Relaxed structures: ScInAl4N6

In ScInAl4N6, a fraction x of the Sc atoms was replaced by Y. Every composition used one cell of 24 atoms with 2 of these sites, and the atoms and the lattice relaxed.

YInAl4N6 (Cm), relaxed in PBE (VASP):
{"group": "Cm", "cell": {"a": 5.735, "b": 10.005, "c": 5.186, "beta": 90.08}, "sites": [["Al", "4b", 0.163, 0.1717, 0.0117], ["Al", "4b", 0.3399, 0.3251, 0.5067], ["In", "2a", 0.3164, 0, 0.5178], ["N", "2a", 0.2036, 0.5, 0.5741], ["N", "2a", 0.283, 0, 0.0904], ["N", "4b", 0.1488, 0.1858, 0.6436], ["N", "4b", 0.3581, 0.307, 0.1426], ["Y", "2a", 0.1775, 0.5, 0.0327]]}
